HfTi2Nb2C2N3 (Imm2)

This crystal was modelled from Ti3Nb2C2N3 (Imm2; itself made from TiN by substitution) by replacing 33.3% of the Ti by Hf in an ordered pattern.

Method
Structure relaxed by r2SCAN in the program VASP. Relaxed separately: PBEsol (VASP) and the machine-learned potential PET-OMat-S.

Computing times, on virtual CPUs of a shared server
Method | k-points | One run
r2SCAN (VASP) | 11×11×11 | not given
r2SCAN (GPAW) | 11×11×11 | 62 min on 8 CPUs
PBEsol (VASP) | 11×11×11 | not given
r2SCAN+rVV10 (VASP) | 11×11×11 | not given
PET-OMat-S | n/a | under 1 s on 1 CPU
One run is the wall time to compute the 10-atom cell from scratch, at fixed geometry with those k-points, plus any analysis of its bands, orbitals and charges, which differs between methods.

The density of states is a broadened average over interpolated bands, and can be 20% or more from the value at the Fermi level itself. The formation energy's elemental references include diamond-cubic C.

Properties
Property | r2SCAN | PBEsol | PET-OMat-S
Formation energy (eV/atom) | −1.367 | −1.326 | −1.168
Volume per atom (Å³) | 10.71 | 10.48 | 10.88
Bulk modulus (GPa) | n/a | n/a | 266
Density of states within 0.4 eV of E_F (states/eV per atom) | 0.38 | 0.38 | n/a

It has no band gap in r2SCAN, and the states at the Fermi level are mainly Ti d and Nb d.

Stability
At 0 K, PET-OMat-S finds it unstable, with imaginary vibration in a supercell of 80 atoms (down to 65i cm⁻¹). Its r2SCAN energy of mixing from Ti3Nb2C2N3 and Hf3Nb2C2N3 in the Imm2 structure is +19 meV/atom.

Structure
The crystal is orthorhombic (Imm2). Its primitive cell in POSCAR format:
HfTi2Nb2C2N3
1.0
-3.1106 0 0
0 -4.4205 0
1.5553 2.2102 7.7906
C N Hf Ti Nb
2 3 1 2 2
Direct
0.9952 0.4952 0.9904
0.6029 0.1029 0.2059
0.2019 0.7019 0.4037
0.8003 0.3003 0.6006
0.3984 0.8984 0.7968
0.6005 0.6005 0.201
0.2007 0.2007 0.4014
0.3993 0.3993 0.7986
0.9997 0.9997 0.9994
0.8011 0.8011 0.6021